Relaxed structures: Pb7S2Se2Te3

In Pb7S2Se2Te3, every Pb atom was replaced by Ge, Cd or Sn. Each began in the structure of Pb7S2Se2Te3, and the atoms and the lattice relaxed within its symmetry.

Pb7S2Se2Te3 (R-3m), relaxed in PBEsol (VASP):
{"group": "R-3m", "cell": {"a": 4.376, "c": 74.94}, "sites": [["Pb", "3a", 0, 0, 0], ["Pb", "6c", 0, 0, 0.1406], ["Pb", "6c", 0, 0, 0.2909], ["Pb", "6c", 0, 0, 0.428], ["S", "6c", 0, 0, 0.3547], ["Se", "6c", 0, 0, 0.2156], ["Te", "3b", 0, 0, 0.5], ["Te", "6c", 0, 0, 0.0687]]}

Ge7S2Se2Te3 (R-3m), unstable to distortion according to a learned potential, relaxed in PBEsol (VASP):
{"group": "R-3m", "cell": {"a": 4.0, "c": 68.197}, "sites": [["Ge", "3a", 0, 0, 0], ["Ge", "6c", 0, 0, 0.1405], ["Ge", "6c", 0, 0, 0.2913], ["Ge", "6c", 0, 0, 0.4278], ["S", "6c", 0, 0, 0.3545], ["Se", "6c", 0, 0, 0.2158], ["Te", "3b", 0, 0, 0.5], ["Te", "6c", 0, 0, 0.0683]]}

Cd7S2Se2Te3 (R-3m), unstable to distortion according to a learned potential, relaxed in PBEsol (VASP):
{"group": "R-3m", "cell": {"a": 4.02, "c": 70.775}, "sites": [["Cd", "3a", 0, 0, 0], ["Cd", "6c", 0, 0, 0.1403], ["Cd", "6c", 0, 0, 0.2915], ["Cd", "6c", 0, 0, 0.4281], ["S", "6c", 0, 0, 0.3545], ["Se", "6c", 0, 0, 0.2158], ["Te", "3b", 0, 0, 0.5], ["Te", "6c", 0, 0, 0.0685]]}

Sn7S2Se2Te3 (R-3m), relaxed in PBEsol (VASP):
{"group": "R-3m", "cell": {"a": 4.274, "c": 72.661}, "sites": [["S", "6c", 0, 0, 0.3544], ["Se", "6c", 0, 0, 0.2158], ["Sn", "3a", 0, 0, 0], ["Sn", "6c", 0, 0, 0.1404], ["Sn", "6c", 0, 0, 0.2913], ["Sn", "6c", 0, 0, 0.4279], ["Te", "3b", 0, 0, 0.5], ["Te", "6c", 0, 0, 0.0683]]}

Sn7S2Se2Te3 (R-3m), held on the lattice of Pb7S2Se2Te3, relaxed in r2SCAN (VASP):
{"group": "R-3m", "cell": {"a": 4.435, "c": 75.919}, "sites": [["S", "6c", 0, 0, 0.3548], ["Se", "6c", 0, 0, 0.2156], ["Sn", "3a", 0, 0, 0], ["Sn", "6c", 0, 0, 0.1406], ["Sn", "6c", 0, 0, 0.2907], ["Sn", "6c", 0, 0, 0.428], ["Te", "3b", 0, 0, 0.5], ["Te", "6c", 0, 0, 0.0687]]}

Sn7S2Se2Te3 (R-3m), held on the lattice of Pb7S2Se2Te3, relaxed in PBEsol (VASP):
{"group": "R-3m", "cell": {"a": 4.376, "c": 74.938}, "sites": [["S", "6c", 0, 0, 0.3547], ["Se", "6c", 0, 0, 0.2157], ["Sn", "3a", 0, 0, 0], ["Sn", "6c", 0, 0, 0.1405], ["Sn", "6c", 0, 0, 0.291], ["Sn", "6c", 0, 0, 0.428], ["Te", "3b", 0, 0, 0.5], ["Te", "6c", 0, 0, 0.0686]]}
